Crystal record: NiFe2MoO6 (R3)

The starting structure is that of Mn2FeWO6 (R3), with Fe replaced by Ni, W replaced by Mo, and Mn replaced by Fe.

VASP relaxed the atoms and the lattice in PBE+U, with PBE PAW potentials (O, Fe_pv, Ni_pv, Mo_pv), a 520 eV cutoff, Gaussian smearing of 0.05 eV, U = 5.3 eV on Fe d, U = 6.2 eV on Ni d, U = 4.38 eV on Mo d and 5×5×5 k-points along the computed cell's own vectors. r2SCAN was run once at that geometry, with no U, from the same starting spins. The spins are collinear and spin–orbit coupling is left out, so no moment has an orbital part. An atom's moment is the part within a sphere round it, so the atoms' moments needn't add up to the cell's. In a test, such moments on V to Ni lay typically 0.2 to 0.4 μB from measured ordered moments. In a test, a search of spin orders like the one below ended with antiparallel spins for three in four known antiferromagnets, and with parallel ones for seven in eight ferromagnets.

Computing times, on virtual CPUs of a shared Intel Xeon server
Method | k-points | Work | Runs | Total CPU time
PBE+U (VASP) | 5×5×5 | 1 cell of 10 atoms, relaxed | 6 | 69 min
r2SCAN (VASP) | 5×5×5 | 1 cell of 10 atoms, fixed geometry | 1 | 66 min
A total includes any relaxation, mostly from another method's geometry, and further runs for band edges, spin states, other properties or references, whose cells and meshes can differ.

The PBE+U formation energy is against the pure elements, each relaxed by the same method but with no U on Fe, Ni or Mo. It includes the fitted corrections of Wang et al. (2021) that the Materials Project uses: −0.687 eV for each O, −2.256 eV for each Fe, −2.541 eV for each Ni and −3.202 eV for each Mo. In a test on known compounds, such values lay typically 0.05 eV per atom from measured enthalpies, and over 0.18 in one case of ten. It doesn't show whether the crystal is stable against other compounds.

Net spin moment of the 10-atom cell: PBE+U gives 6.00 μB, r2SCAN gives 6.00 μB
Formation energy: PBE+U gives −1.636 eV/atom
Volume: PBE+U gives 11.07 Å³ per atom

In PBE+U the state given has antiparallel spins that don't cancel, and a gap at the computed k-points. Its spins started with sizes of 5 μB on Fe and 3 μB on Ni. The crystal was first relaxed from a start with parallel spins, and two other patterns of signs were then tried at that geometry. The lower lay 2 meV per atom of Fe or Ni below the first state, so it was relaxed in its turn and is the one given. The first had parallel spins, with a net moment of 10.00 μB for this cell. So small a difference leaves the true order open. The relaxation kept the symmetry of the atoms and their starting spins. Any distortions of under 0.02 Å were then averaged out.

The crystal is trigonal, R3 (No. 146, hexagonal axes), with a = 5.253 Å, c = 13.895 Å. These and the sites are of the conventional cell, and the computed one has 10 atoms.

Element | Site | Position | Spin moment in PBE+U (μB) | Spin moment in r2SCAN (μB)
O | 9b | 0.6452, 0.0287, 0.2354 | 0.02 | 0.08
O | 9b | 0.0326, 0.3245, 0.0631 | 0.01 | 0.06
Fe | 3a | 0, 0, 0.7914 | 3.74 | 3.77
Fe | 3a | 0, 0, 0.2831 | 3.74 | 3.80
Ni | 3a | 0, 0, 0.4983 | −1.78 | −1.66
Mo | 3a | 0, 0, 0.9953 | 0.03 | −0.46